Relaxed structures: Zr2Ti3CrN6

In Zr2Ti3CrN6, one Zr atom in 4 was replaced by Sc, Hf or Pb. All runs used one cell of 24 atoms, in which the atoms and the lattice relaxed.

Zr2Ti3CrN6 (P-1), spin-polarized, relaxed in r2SCAN:
{"group": "P-1", "cell": {"a": 3.086, "b": 5.309, "c": 8.102, "alpha": 108.69, "beta": 100.97, "gamma": 90.0}, "sites": [["Cr", "1e", 0.5, 0.5, 0], ["N", "2i", 0.0767, 0.4211, 0.1536], ["N", "2i", 0.2517, 0.2373, 0.5036], ["N", "2i", 0.4203, 0.0959, 0.8408], ["Ti", "1a", 0, 0, 0], ["Ti", "2i", 0.1661, 0.8372, 0.3322], ["Zr", "2i", 0.3355, 0.6682, 0.671]]}

Zr2Ti3CrN6 (P-1), spin-polarized, relaxed in PBEsol:
{"group": "P-1", "cell": {"a": 3.065, "b": 5.249, "c": 8.012, "alpha": 108.62, "beta": 101.02, "gamma": 90.0}, "sites": [["Cr", "1e", 0.5, 0.5, 0], ["N", "2i", 0.0759, 0.4213, 0.1517], ["N", "2i", 0.2518, 0.2361, 0.5036], ["N", "2i", 0.4209, 0.0971, 0.8418], ["Ti", "1a", 0, 0, 0], ["Ti", "2i", 0.1643, 0.8333, 0.3285], ["Zr", "2i", 0.3361, 0.6682, 0.6723]]}

Zr2Ti3CrN6 (P-1), spin-polarized, relaxed in HSE06:
{"group": "P-1", "cell": {"a": 3.067, "b": 5.29, "c": 8.069, "alpha": 71.24, "beta": 79.07, "gamma": 89.99}, "sites": [["Cr", "1e", 0.5, 0.5, 0], ["N", "2i", 0.077, 0.4215, 0.8459], ["N", "2i", 0.2519, 0.2363, 0.496], ["N", "2i", 0.4203, 0.0961, 0.1592], ["Ti", "1a", 0, 0, 0], ["Ti", "2i", 0.1667, 0.8379, 0.6666], ["Zr", "2i", 0.3349, 0.6683, 0.3302]]}

Sc substituting for Zr in Zr2Ti3CrN6 (P-1), 1 in 4, spin-polarized, relaxed in r2SCAN:
24
Lattice="1.7833 -3.0759 -4.9834 -1.7822 -3.0766 4.9843 -6.1909 1.54 -4.9668" pbc="T T T"
Ti -2.669 -1.537 -7.498
N -4.494 -1.535 -6.301
Zr -3.555 -3.078 -4.985
Ti -6.188 -1.526 -4.957
Zr -3.551 0.005 -4.984
N -2.632 -4.612 -3.655
N -5.378 -3.075 -3.697
N 0.071 -3.083 -3.663
N -5.375 0.002 -3.695
N -2.644 -1.538 -3.649
Ti -1.761 -3.069 -2.466
Ti -4.414 -1.536 -2.501
Cr 0.886 -1.539 -2.489
Ti -1.765 -0.006 -2.467
N -0.812 -4.614 -1.266
N -3.526 -3.063 -1.306
N -6.275 -1.538 -1.319
N -0.833 -1.538 -1.257
N -3.526 -0.012 -1.305
Zr -2.625 -4.614 0.016
Sc -2.62 -1.538 0.026
Ti -0.005 -0.01 0.004
N -1.714 -3.069 1.322
Cr -0.901 -1.538 2.483

Sc substituting for Zr in Zr2Ti3CrN6 (P-1), 1 in 4, spin-polarized, relaxed in PBEsol:
24
Lattice="1.7668 -3.0558 -4.9278 -1.7663 -3.0556 4.9278 -6.1185 1.5284 -4.9051" pbc="T T T"
Ti -2.661 -1.528 -7.407
N -4.453 -1.526 -6.235
Zr -3.524 -3.058 -4.933
Zr -3.52 0.003 -4.934
N -2.603 -4.582 -3.607
N -5.324 -3.056 -3.648
N 0.082 -3.069 -3.613
N -2.615 -1.528 -3.6
N -5.316 0 -3.648
Ti -4.387 -1.527 -2.468
Cr 0.874 -1.53 -2.46
Cr -6.996 0.004 -2.454
Ti -1.704 -3.049 -2.435
N -0.79 -4.583 -1.254
N -3.486 -3.046 -1.296
N -6.215 -1.528 -1.313
N -3.487 -0.01 -1.294
N -0.819 -1.528 -1.239
Zr -2.589 -4.584 0.025
Ti -0.007 -3.045 0.016
Sc -2.587 -1.527 0.029
Ti -0.01 -0.011 0.005
N -1.687 -3.042 1.317
Ti -3.473 -3.063 2.492

Hf substituting for Zr in Zr2Ti3CrN6 (P-1), 1 in 4, spin-polarized, relaxed in r2SCAN:
24
Lattice="1.7889 -3.0844 -4.9904 -1.7886 -3.0848 4.9907 -6.1982 1.543 -4.9687" pbc="T T T"
N -4.497 -1.538 -6.314
Ti -6.187 -4.62 -4.961
Zr -3.566 -3.083 -4.989
Ti -6.189 -1.548 -4.966
Zr -3.567 -0.001 -4.989
N -2.627 -4.626 -3.666
N -5.389 -3.085 -3.692
N 0.07 -3.101 -3.666
N -2.649 -1.542 -3.65
N -5.383 0.001 -3.695
Ti -4.426 -4.624 -2.509
Cr 0.893 -4.627 -2.491
Ti -1.771 -3.087 -2.467
Ti -4.431 -1.544 -2.514
Cr 0.882 -1.542 -2.493
Ti -1.771 0.003 -2.467
N -0.814 -4.627 -1.269
N -3.532 -3.065 -1.301
N -6.287 -1.545 -1.321
N -0.836 -1.541 -1.255
N -3.533 -0.019 -1.303
Zr -2.633 -4.627 0.02
Hf -2.626 -1.542 0.023
N -1.718 -3.069 1.324

Hf substituting for Zr in Zr2Ti3CrN6 (P-1), 1 in 4, spin-polarized, relaxed in PBEsol:
24
Lattice="1.7709 -3.0639 -4.9333 -1.7713 -3.0639 4.9332 -6.133 1.5314 -4.9101" pbc="T T T"
Cr -5.246 -3.064 -7.37
Ti -2.638 -1.532 -7.409
N -4.46 -1.529 -6.25
Ti -6.128 -4.593 -4.906
Zr -3.537 -3.062 -4.939
Ti -6.129 -1.537 -4.909
Zr -3.538 -0.002 -4.94
N -5.333 0.001 -3.651
N -2.608 -4.596 -3.615
N -5.339 -3.066 -3.649
N 0.084 -3.08 -3.613
N -2.625 -1.532 -3.603
Ti -4.413 -1.533 -2.48
Cr 0.871 -1.532 -2.467
Ti -1.717 -3.063 -2.437
N -0.798 -4.596 -1.255
N -3.496 -3.049 -1.296
N -6.232 -1.535 -1.314
N -3.496 -0.015 -1.296
N -0.816 -1.532 -1.242
Zr -2.598 -4.596 0.028
Hf -2.595 -1.532 0.028
N -1.686 -3.048 1.32
Ti -3.49 -3.065 2.497

Hf substituting for Zr in Zr2Ti3CrN6 (P-1), 1 in 4, spin-polarized, relaxed in HSE06:
24
Lattice="1.7815 -3.0677 -4.9758 -1.7803 -3.0673 4.976 -6.1726 1.535 -4.9546" pbc="T T T"
N -4.474 -1.53 -6.294
Zr -3.547 -3.066 -4.968
Ti -6.162 -1.544 -4.953
Zr -3.544 0 -4.967
Ti -6.156 -4.589 -4.945
N -5.367 -3.066 -3.678
N 0.068 -3.079 -3.653
N -5.363 0 -3.687
N -2.618 -4.601 -3.649
N -2.638 -1.533 -3.632
Ti -4.401 -4.594 -2.502
Ti -1.778 -3.075 -2.464
Ti -4.405 -1.539 -2.507
Cr 0.88 -1.534 -2.484
Cr -7.06 0.002 -2.467
Ti -1.771 0.008 -2.462
N -0.81 -4.602 -1.265
N -3.519 -3.049 -1.305
N -6.256 -1.535 -1.317
N -0.829 -1.532 -1.257
N -3.521 -0.017 -1.308
Zr -2.632 -4.6 0.014
Hf -2.616 -1.533 0.018
N -1.712 -3.056 1.324

Pb substituting for Zr in Zr2Ti3CrN6 (P-1), 1 in 4, spin-polarized, relaxed in r2SCAN:
24
Lattice="1.8061 -3.1134 -5.0883 -1.8085 -3.1186 5.0907 -6.2546 1.5575 -5.0651" pbc="T T T"
Ti -2.811 -1.553 -7.682
Cr -5.347 -3.115 -7.581
N -1.834 -3.026 -6.516
N -4.513 -1.578 -6.4
Zr -3.576 -3.106 -5.069
Ti -6.197 -1.592 -5.071
Zr -3.598 -0.012 -5.069
N -5.415 -3.12 -3.799
N -5.452 -0.001 -3.79
N -2.666 -1.553 -3.726
N -2.828 -4.679 -3.642
N 0.145 -3.011 -3.648
Ti -4.474 -1.566 -2.596
Cr -7.107 -3.117 -2.489
Ti -1.809 -3.081 -2.516
Ti -1.812 -0.031 -2.515
N -3.653 -3.205 -1.426
N -0.743 -1.551 -1.368
N -0.836 -4.672 -1.304
N -6.312 -1.54 -1.307
Zr -2.65 -4.672 0.033
Ti -8.021 -1.527 -0.021
Pb -2.617 -1.564 0.075
N -1.664 -3.219 1.455

Pb substituting for Zr in Zr2Ti3CrN6 (P-1), 1 in 4, spin-polarized, relaxed in PBEsol:
24
Lattice="1.7879 -3.0915 -5.0297 -1.7891 -3.0968 5.0326 -6.1699 1.5482 -5" pbc="T T T"
Ti -2.819 -1.546 -7.587
Cr -5.274 -3.086 -7.399
N -1.813 -3.011 -6.439
N -4.464 -1.553 -6.32
Zr -3.543 -3.091 -5.014
Ti -6.119 -1.586 -5.04
Zr -3.557 -0.008 -5.022
N -5.354 -3.094 -3.762
N -2.636 -1.544 -3.671
N -5.406 -0.005 -3.745
N -2.775 -4.646 -3.601
N 0.163 -2.986 -3.579
Ti -1.736 -3.071 -2.472
Ti -4.475 -1.556 -2.543
Ti -1.766 -0.004 -2.482
Cr -6.952 -3.092 -2.449
N -3.601 -3.177 -1.405
N -0.708 -1.543 -1.377
N -0.83 -4.638 -1.294
N -6.227 -1.536 -1.31
Ti -7.916 -1.519 -0.066
Zr -2.601 -4.637 0.045
Pb -2.568 -1.547 0.079
N -1.628 -3.2 1.458
